Sr2CdBi2 (Cmc21)

Sr2CdBi2 was derived from Sr2MgBi2 (Cmc21) by replacing Mg by Cd.

Method
The geometry is from PBEsol (GPAW, 550 eV cutoff) under symmetry constraints. Single-point runs followed with the hybrid HSE06 (VASP). Values from the machine-learned potential SevenNet-0 follow a separate relaxation.

Computing times, on virtual CPUs of a shared Intel Xeon server
Method | k-points | One run
PBEsol (GPAW) | 5×3×5 | 3.9 min on 6 CPUs
r2SCAN (VASP) | 5×3×5 | not given
TASK (VASP) | 5×3×5 | not given
B3LYP (VASP) | 3×2×3 | not given
HSE06 (VASP) | 3×2×3 | not given
SevenNet-0 | n/a | under 1 s on 1 CPU
One run is the wall time to compute the 10-atom cell from scratch, at fixed geometry with those k-points, plus any analysis of its bands, orbitals and charges, which differs between methods. Semilocal runs correct the energies, forces and stresses of HSE06 (VASP) for a coarse k-mesh, and a single run's time leaves them out.

Spin-orbit coupling is left out of the properties listed below, though the crystal holds Bi. The HSE06 k-mesh is coarse, which can put its gap about 0.1 eV off.

Structure
data_Sr2CdBi2
_symmetry_space_group_name_H-M 'Cmc21'
_symmetry_Int_Tables_number 36
_cell_length_a 4.862
_cell_length_b 18.043
_cell_length_c 7.793
_cell_angle_alpha 90
_cell_angle_beta 90
_cell_angle_gamma 90
loop_
_atom_site_label
_atom_site_fract_x
_atom_site_fract_y
_atom_site_fract_z
Cd1 0 0.5929 0.3369
Sr1 0 0.0218 0.0018
Sr2 0 0.2032 0.6746
Bi1 0 0.1734 0.2379
Bi2 0 0.4299 0.2213

Properties
Property | Method and value
Band gap (eV) | PBEsol gives 0.06, HSE06 gives 0.47
Formation energy (eV/atom) | PBEsol gives −0.741, SevenNet-0 gives −0.716
Volume per atom (Å³) | PBEsol gives 34.18, SevenNet-0 gives 35.80
Bulk modulus (GPa) | SevenNet-0 gives 28
Harmonic-mean electron mass (m_e) | HSE06 gives 0.048
Harmonic-mean hole mass (m_e) | HSE06 gives 0.22

The PBEsol gap is so narrow that the bands may be crossed or inverted. TASK in the program VASP disagrees on the band gap, giving 0.91 eV. The hybrid B3LYP in the program VASP disagrees on the band gap, giving 0.81 eV.

Stability
At 0 K, r2SCAN in the program VASP finds no imaginary vibration at the zone centre.